Relaxed structures: HfIr3

In HfIr3, every Ir atom was replaced by Al or Rh. Each began in the structure of HfIr3, and the atoms and the lattice relaxed within its symmetry.

HfAl3 (Pm-3m), held on the lattice of HfIr3, relaxed in PBE (GPAW):
{"group": "Pm-3m", "cell": {"a": 3.965}, "sites": [["Al", "3c", 0, 0.5, 0.5], ["Hf", "1a", 0, 0, 0]]}

HfAl3 (Pm-3m), held on the lattice of HfIr3, relaxed in r2SCAN (our DFT code):
{"group": "Pm-3m", "cell": {"a": 3.943}, "sites": [["Al", "3c", 0, 0.5, 0.5], ["Hf", "1a", 0, 0, 0]]}
